Relaxed structures: Ga5Al3As8

One point defect at a time was put into Ga5Al3As8: As-on-Ga antisite (site 3 of 5); Al-on-As antisite (site 6 of 8). The perfect cell has 48 atoms. Its lattice was held, and the atoms relaxed.

Ga5Al3As8 (R3m), relaxed in r2SCAN+D4:
{"group": "R3m", "cell": {"a": 3.996, "c": 78.273}, "sites": [["Al", "3a", 0, 0, 0.2499], ["Al", "3a", 0, 0, 0.4999], ["Al", "3a", 0, 0, 0], ["As", "3a", 0, 0, 0.0313], ["As", "3a", 0, 0, 0.1562], ["As", "3a", 0, 0, 0.2812], ["As", "3a", 0, 0, 0.4063], ["As", "3a", 0, 0, 0.5312], ["As", "3a", 0, 0, 0.6563], ["As", "3a", 0, 0, 0.7812], ["As", "3a", 0, 0, 0.9063], ["Ga", "3a", 0, 0, 0.1249], ["Ga", "3a", 0, 0, 0.3751], ["Ga", "3a", 0, 0, 0.6251], ["Ga", "3a", 0, 0, 0.75], ["Ga", "3a", 0, 0, 0.875]]}

A neutral As-on-Ga antisite (site 3 of 5) in Ga5Al3As8 (R3m), 48-atom cell, relaxed in r2SCAN:
48
Lattice="-6.0165 -3.4736 0 0 6.9472 0 2.0055 -1.1579 -26.1901" pbc="T T T"
As -2.006 -1.157 -23.759
As -4.012 2.316 -23.776
As -0.001 2.316 -23.759
Ga -4.012 -2.322 -22.953
Ga -2.012 1.162 -22.953
Ga 0.005 4.635 -22.953
As -4.012 -2.324 -20.504
As -2.014 1.163 -20.505
As 0.006 4.636 -20.504
Ga -4.012 -0.01 -19.703
Ga -0.011 0.006 -19.704
Ga -1.997 3.479 -19.703
As -4.011 -0.098 -17.259
As -0.087 0.05 -17.261
As -1.921 3.523 -17.259
Ga -2.006 -1.158 -16.36
Ga -0.001 2.316 -16.36
As -4.012 2.316 -16.345
As -2.004 -1.159 -13.901
As 0.001 2.315 -13.901
As -4.009 2.315 -13.693
Al -4.01 -2.295 -13.047
Al -1.985 1.146 -13.047
Al -0.017 4.62 -13.047
As -4.011 -2.3 -10.599
As -1.991 1.15 -10.599
As -0.013 4.623 -10.599
Ga -4.011 0.008 -9.783
Ga 0.007 -0.004 -9.783
Ga -2.012 3.469 -9.783
As -4.01 0.005 -7.333
As 0.005 -0.003 -7.334
As -2.009 3.471 -7.333
Al -2.005 -1.158 -6.541
Al -4.011 2.315 -6.528
Al 0.001 2.315 -6.541
As -2.005 -1.157 -4.089
As -4.012 2.316 -4.08
As 0 2.315 -4.089
Ga -4.01 -2.314 -3.272
Ga -2.006 1.158 -3.272
Ga -0.001 4.63 -3.272
As -4.009 -2.314 -0.822
As -2.006 1.158 -0.822
As 0 4.629 -0.822
Al -4.011 0 -0.022
Al 0 0 -0.034
Al -2.006 3.473 -0.022

A neutral As-on-Ga antisite (site 3 of 5) in Ga5Al3As8 (R3m), 48-atom cell, relaxed in PBEsol:
48
Lattice="-6.0103 -3.47 0 0 6.9401 0 2.0034 -1.1567 -26.1611" pbc="T T T"
As -2.004 -1.156 -23.726
As -4.008 2.314 -23.745
As -0.001 2.314 -23.726
Ga -4.007 -2.32 -22.924
Ga -2.01 1.161 -22.924
Ga 0.005 4.63 -22.924
As -4.008 -2.319 -20.477
As -2.01 1.16 -20.478
As 0.005 4.63 -20.477
Ga -4.007 -0.008 -19.678
Ga -0.008 0.005 -19.679
Ga -1.997 3.474 -19.678
As -4.007 -0.09 -17.236
As -0.081 0.047 -17.238
As -1.925 3.515 -17.236
Ga -2.004 -1.157 -16.343
As -4.009 2.314 -16.325
Ga -0.001 2.314 -16.343
As -2.002 -1.158 -13.89
As 0.002 2.312 -13.89
As -4.004 2.312 -13.698
Al -4.005 -2.291 -13.036
Al -1.981 1.144 -13.036
Al -0.018 4.614 -13.036
As -4.007 -2.3 -10.589
As -1.991 1.15 -10.589
As -0.012 4.62 -10.589
Ga -4.007 0.008 -9.777
Ga 0.007 -0.004 -9.777
Ga -2.01 3.466 -9.777
As -4.006 0.005 -7.33
As 0.005 -0.003 -7.33
As -2.007 3.467 -7.33
Al -2.003 -1.157 -6.535
Al -4.006 2.313 -6.521
Al 0 2.313 -6.535
As -2.003 -1.156 -4.083
As -4.008 2.314 -4.073
As -0.001 2.313 -4.083
Ga -4.006 -2.311 -3.269
Ga -2.004 1.157 -3.269
Ga -0.002 4.625 -3.269
As -4.004 -2.312 -0.823
As -2.004 1.157 -0.823
As 0 4.624 -0.823
Al -4.006 0 -0.019
Al 0.001 0 -0.032
Al -2.003 3.47 -0.019

A neutral Al-on-As antisite (site 6 of 8) in Ga5Al3As8 (R3m), 48-atom cell, relaxed in r2SCAN:
48
Lattice="-6.0165 -3.4736 0 0 6.9472 0 2.0055 -1.1579 -26.1901" pbc="T T T"
Al 2 -1.154 -26.156
Al -0.006 2.319 -26.156
Al -2.013 -1.154 -26.143
As -2.009 -1.156 -23.698
As -4.014 2.317 -23.708
As -0.002 2.318 -23.708
Ga -4.015 -2.316 -22.893
Ga -2.007 1.161 -22.893
Ga -0.002 4.632 -22.893
As -4.011 -2.318 -20.454
As -2.004 1.159 -20.454
As 0 4.632 -20.455
Ga -4.009 -0.001 -19.657
Ga 0.001 -0.001 -19.648
Ga -2.004 3.474 -19.648
As -4.006 -0.003 -17.22
As 0.004 -0.002 -17.208
As -2.001 3.471 -17.208
Ga -2.003 -1.159 -16.403
Ga -4.007 2.308 -16.405
Ga 0.009 2.316 -16.405
As -2.006 -1.157 -13.958
As -4.004 2.299 -13.962
As 0.018 2.318 -13.962
Al -4.004 -2.338 -13.163
Al -1.983 1.163 -13.163
Al -0.004 4.634 -13.156
As -4.002 -2.334 -10.721
As -1.985 1.16 -10.721
As 0.003 4.63 -10.709
Ga -3.989 -0.012 -9.895
Ga 0.009 -0.004 -9.883
Ga -1.998 3.468 -9.883
Al -4.027 0.009 -7.481
As -0.005 0.004 -7.389
As -2.012 3.476 -7.389
Al -1.962 -1.183 -6.475
Al -0.047 2.295 -6.464
Al -4.017 2.366 -6.464
As -2.005 -1.158 -4.029
As -4.02 2.339 -4.02
As -0.024 2.312 -4.02
Ga -4.021 -2.299 -3.202
Ga -2.025 1.158 -3.202
Ga -0.001 4.632 -3.208
As -4.017 -2.306 -0.756
As -2.017 1.158 -0.756
As -0.003 4.634 -0.76

A neutral Al-on-As antisite (site 6 of 8) in Ga5Al3As8 (R3m), 48-atom cell, relaxed in PBEsol:
48
Lattice="-6.0103 -3.47 0 0 6.9401 0 2.0034 -1.1567 -26.1611" pbc="T T T"
Al -2.009 -1.154 -26.111
Al 1.999 -1.154 -26.126
Al -0.004 2.316 -26.126
As -2.007 -1.155 -23.666
As -4.009 2.314 -23.678
As -0.001 2.315 -23.678
Ga -4.01 -2.315 -22.867
Ga -2.004 1.16 -22.867
Ga -0.001 4.627 -22.868
As -4.007 -2.316 -20.431
As -2.002 1.158 -20.431
As -0.001 4.627 -20.431
Ga -4.005 -0.001 -19.637
Ga 0 -0.001 -19.626
Ga -2.003 3.47 -19.626
As -4.003 -0.002 -17.202
As 0.003 -0.002 -17.188
As -2.001 3.468 -17.188
Ga -2.003 -1.157 -16.387
Ga -4.004 2.306 -16.389
Ga 0.008 2.315 -16.389
As -2.008 -1.154 -13.945
As -4.002 2.296 -13.949
As 0.017 2.318 -13.949
Al -4.002 -2.336 -13.148
Al -1.981 1.164 -13.148
Al -0.008 4.632 -13.14
As -4 -2.331 -10.705
As -1.985 1.159 -10.705
As 0.001 4.626 -10.694
Ga -3.989 -0.01 -9.892
Ga 0.007 -0.003 -9.868
Ga -1.997 3.466 -9.868
Al -4.019 0.007 -7.477
As -0.004 0.005 -7.383
As -2.009 3.471 -7.383
Al -1.966 -1.178 -6.47
Al -0.041 2.296 -6.459
Al -4.012 2.357 -6.459
As -2 -1.159 -4.023
As -4.013 2.335 -4.015
As -0.022 2.308 -4.015
Ga -4.014 -2.296 -3.201
Ga -2.022 1.154 -3.201
Ga 0.003 4.625 -3.206
As -4.011 -2.304 -0.757
As -2.013 1.156 -0.757
As -0.001 4.627 -0.761

A neutral Al-on-As antisite (site 6 of 8) in Ga5Al3As8 (R3m), 48-atom cell, relaxed in r2SCAN+D4:
48
Lattice="-5.9938 -3.4605 0 0 6.921 0 1.9979 -1.1535 -26.091" pbc="T T T"
Al 1.991 -1.15 -26.056
Al -0.006 2.311 -26.056
Al -2.006 -1.149 -26.043
As -2.002 -1.151 -23.607
As -3.999 2.308 -23.616
As -0.002 2.309 -23.616
Ga -4 -2.307 -22.805
Ga -2 1.157 -22.805
Ga -0.002 4.615 -22.806
As -3.996 -2.309 -20.376
As -1.996 1.154 -20.376
As 0 4.614 -20.376
Ga -3.994 -0.001 -19.583
Ga 0.001 -0.001 -19.574
Ga -1.997 3.46 -19.574
As -3.99 -0.003 -17.155
As 0.005 -0.003 -17.144
As -1.993 3.458 -17.144
Ga -1.995 -1.155 -16.342
Ga -3.991 2.299 -16.345
Ga 0.009 2.307 -16.345
As -1.998 -1.154 -13.906
As -3.988 2.29 -13.911
As 0.019 2.309 -13.911
Al -3.988 -2.329 -13.115
Al -1.974 1.158 -13.115
Al -0.003 4.616 -13.107
As -3.986 -2.326 -10.681
As -1.976 1.155 -10.681
As 0.004 4.612 -10.668
Ga -3.973 -0.013 -9.859
Ga 0.01 -0.004 -9.845
Ga -1.989 3.454 -9.845
Al -4.013 0.01 -7.454
As -0.006 0.005 -7.362
As -2.005 3.463 -7.362
Al -1.958 -1.177 -6.452
Al -0.045 2.288 -6.439
Al -4.002 2.356 -6.439
As -1.999 -1.153 -4.014
As -4.006 2.33 -4.004
As -0.025 2.304 -4.004
Ga -4.006 -2.289 -3.189
Ga -2.019 1.153 -3.189
Ga -0.002 4.615 -3.196
As -4.002 -2.297 -0.752
As -2.01 1.154 -0.752
As -0.004 4.616 -0.757
